Relaxed structures: HfGeSi2O8

One point defect at a time was put into HfGeSi2O8: Si vacancy; Si-on-Hf antisite. The perfect cell has 48 atoms. Its lattice was held, and the atoms relaxed.

A neutral Si vacancy in HfGeSi2O8 (Immm), 48-atom cell, spin-polarized, relaxed in r2SCAN:
{"group": "Fmm2", "cell": {"a": 12.302, "b": 12.712, "c": 11.516}, "sites": [["Ge", "8c", 0, 0.2472, 0.4962], ["Ge", "8d", 0.2478, 0, 0.7511], ["Hf", "8c", 0, 0.2485, 0.246], ["Hf", "8d", 0.2293, 0, 0.5076], ["O", "8c", 0, 0.0899, 0.2432], ["O", "8c", 0, 0.0924, 0.0074], ["O", "8c", 0, 0.0941, 0.7839], ["O", "8c", 0, 0.0969, 0.4699], ["O", "8d", 0.1433, 0, 0.6474], ["O", "8d", 0.1446, 0, 0.3581], ["O", "8d", 0.1452, 0, 0.1287], ["O", "8d", 0.1457, 0, 0.8762], ["O", "16e", 0.1055, 0.2449, 0.6131], ["O", "16e", 0.107, 0.2481, 0.8813], ["O", "16e", 0.2484, 0.1602, 0.2493], ["O", "16e", 0.2498, 0.1604, 0.4985], ["Si", "4a", 0, 0, 0.1256], ["Si", "4a", 0, 0, 0.3629], ["Si", "4a", 0, 0, 0.8894], ["Si", "8b", 0.25, 0.25, 0.1194], ["Si", "8b", 0.25, 0.25, 0.377]]}

A neutral Si vacancy in HfGeSi2O8 (Immm), 48-atom cell, spin-polarized, relaxed in PBEsol:
{"group": "Fmm2", "cell": {"a": 12.343, "b": 12.727, "c": 11.533}, "sites": [["Ge", "8c", 0, 0.2413, 0.4945], ["Ge", "8d", 0.2475, 0, 0.7529], ["Hf", "8c", 0, 0.2482, 0.7446], ["Hf", "8d", 0.2263, 0, 0.5093], ["O", "8c", 0, 0.0907, 0.2427], ["O", "8c", 0, 0.0923, 0.0068], ["O", "8c", 0, 0.093, 0.7834], ["O", "8c", 0, 0.0967, 0.472], ["O", "8d", 0.1407, 0, 0.6506], ["O", "8d", 0.1438, 0, 0.359], ["O", "8d", 0.1467, 0, 0.1276], ["O", "8d", 0.1489, 0, 0.881], ["O", "16e", 0.1059, 0.2453, 0.6125], ["O", "16e", 0.1073, 0.2468, 0.8794], ["O", "16e", 0.248, 0.1601, 0.2488], ["O", "16e", 0.2485, 0.1601, 0.4978], ["Si", "4a", 0, 0, 0.1258], ["Si", "4a", 0, 0, 0.3636], ["Si", "4a", 0, 0, 0.8892], ["Si", "8b", 0.25, 0.25, 0.1191], ["Si", "8b", 0.25, 0.25, 0.3758]]}

A neutral Si-on-Hf antisite in HfGeSi2O8 (Immm), 48-atom cell, relaxed in r2SCAN:
{"group": "Fmmm", "cell": {"a": 11.516, "b": 12.302, "c": 12.712}, "sites": [["Ge", "8c", 0, 0.25, 0.25], ["Ge", "8g", 0.2424, 0, 0], ["Hf", "4b", 0, 0, 0.5], ["Hf", "8f", 0.25, 0.25, 0.25], ["O", "8i", 0, 0, 0.1454], ["O", "8i", 0, 0, 0.3326], ["O", "16j", 0.25, 0.25, 0.0886], ["O", "16m", 0, 0.2451, 0.4088], ["O", "16n", 0.2463, 0, 0.1581], ["O", "16o", 0.1172, 0.0989, 0], ["O", "16o", 0.1373, 0.1044, 0.5], ["O", "32p", 0.1157, 0.1442, 0.246], ["Si", "4a", 0, 0, 0], ["Si", "16n", 0.1196, 0, 0.2409], ["Si", "16o", 0.1264, 0.2497, 0]]}

A neutral Si-on-Hf antisite in HfGeSi2O8 (Immm), 48-atom cell, relaxed in PBEsol:
{"group": "Fmmm", "cell": {"a": 11.533, "b": 12.343, "c": 12.727}, "sites": [["Ge", "8c", 0, 0.25, 0.25], ["Ge", "8g", 0.2427, 0, 0], ["Hf", "4b", 0, 0, 0.5], ["Hf", "8f", 0.25, 0.25, 0.25], ["O", "8i", 0, 0, 0.1457], ["O", "8i", 0, 0, 0.3331], ["O", "16j", 0.25, 0.25, 0.0887], ["O", "16m", 0, 0.2452, 0.4089], ["O", "16n", 0.2473, 0, 0.1585], ["O", "16o", 0.1171, 0.0989, 0], ["O", "16o", 0.1366, 0.1044, 0.5], ["O", "32p", 0.1163, 0.1442, 0.2461], ["Si", "4a", 0, 0, 0], ["Si", "16n", 0.12, 0, 0.2416], ["Si", "16o", 0.1264, 0.2496, 0]]}
